Tetragonal LiBaV2F11 from first principles

The starting structure is that of LiBaZr2F11 (I4/m), with Zr replaced by V.

VASP relaxed the atoms and the lattice in PBE+U, with PBE PAW potentials (Li_sv, F, V_pv, Ba_sv_GW), a 520 eV cutoff, Gaussian smearing of 0.05 eV, U = 3.25 eV on V d and 4×4×4 k-points along the computed cell's own vectors. r2SCAN was run once at that geometry, with no U, from the same starting spins. The spins are collinear and spin–orbit coupling is left out, so no moment has an orbital part. An atom's moment is the part within a sphere round it, so the atoms' moments needn't add up to the cell's. In a test, such moments on V to Ni lay typically 0.2 to 0.4 μB from measured ordered moments. In a test, a search of spin orders like the one below ended with antiparallel spins for three in four known antiferromagnets, and with parallel ones for seven in eight ferromagnets.

Computing times, on virtual CPUs of a shared server
Method | k-points | Work | Runs | Total CPU time
PBE+U (VASP) | 4×4×4 | 1 cell of 30 atoms, relaxed | 6 | 7.7 h
r2SCAN (VASP) | 4×4×4 | 1 cell of 30 atoms, fixed geometry | 1 | 4.3 h
A total includes any relaxation, mostly from another method's geometry, and further runs for band edges, spin states, other properties or references, whose cells and meshes can differ.

The PBE+U formation energy is against the pure elements, each relaxed by the same method but with no U on V. It includes the fitted corrections of Wang et al. (2021) that the Materials Project uses: −0.462 eV for each F and −1.700 eV for each V. In a test on known compounds, such values lay typically 0.05 eV per atom from measured enthalpies, and over 0.18 in one case of ten. It doesn't show whether the crystal is stable against other compounds.

Property | Method and value
Net spin moment of the 30-atom cell | PBE+U gives 0.00 μB, r2SCAN gives 0.00 μB
Formation energy | PBE+U gives −3.230 eV/atom
Volume | PBE+U gives 11.88 Å³ per atom

In PBE+U the state given has antiparallel spins that cancel, and a gap at the computed k-points. Its spins started with sizes of 3 μB on V. The crystal was first relaxed from a start with parallel spins, and two other patterns of signs were then tried at that geometry. The lower lay 2 meV per atom of V below the first state, so it was relaxed in its turn and is the one given. The first had parallel spins, with a net moment of 4.00 μB for this cell. So small a difference leaves the true order open. The relaxation kept the symmetry of the atoms and their starting spins. Any distortions of under 0.02 Å were then averaged out.

The crystal is tetragonal (I4/m). Its 30-atom cell in POSCAR format:
LiBaV2F11
1.0
-4.0144 4.0144 5.5292
4.0144 -4.0144 5.5292
4.0144 4.0144 -5.5292
Li F V Ba
2 22 4 2
Direct
0.75 0.25 0.5
0.25 0.75 0.5
0.8069 0.5234 0.1258
0.8243 0.8569 0.6812
0.0326 0.8206 0.5331
0.1794 0.7124 0.212
0.5234 0.3976 0.7165
0.6811 0.8069 0.2835
0.4996 0.0326 0.212
0.6024 0.3189 0.1258
0.5004 0.9674 0.788
0.1431 0.8243 0.9674
0.5 0 0.5
0.8569 0.1757 0.0326
0.9674 0.1794 0.4669
0.4766 0.6024 0.2835
0.3976 0.6811 0.8742
0.1931 0.4766 0.8742
0.3189 0.1931 0.7165
0.8206 0.2876 0.788
0 0.5 0.5
0.7124 0.5004 0.5331
0.1757 0.1431 0.3188
0.2876 0.4996 0.4669
0.6242 0.2192 0.8434
0.7808 0.6242 0.405
0.3758 0.7808 0.1566
0.2192 0.3758 0.595
0.1911 0.1911 0
0.8089 0.8089 0

Spin moments in μB, in the same order of atoms:
PBE+U: 0.00 0.00 −0.01 0.00 −0.02 0.02 0.00 0.00 0.02 −0.01 −0.02 0.00 0.00 0.00 0.02 0.00 0.01 0.01 0.00 −0.02 0.00 −0.02 0.00 0.02 1.03 1.03 −1.03 −1.03 0.00 0.00
r2SCAN: 0.00 0.00 −0.01 0.01 −0.02 0.02 0.00 0.00 0.02 −0.01 −0.02 −0.01 0.00 0.01 0.02 0.00 0.01 0.01 0.00 −0.02 0.00 −0.02 −0.01 0.02 1.01 1.01 −1.01 −1.01 0.00 0.00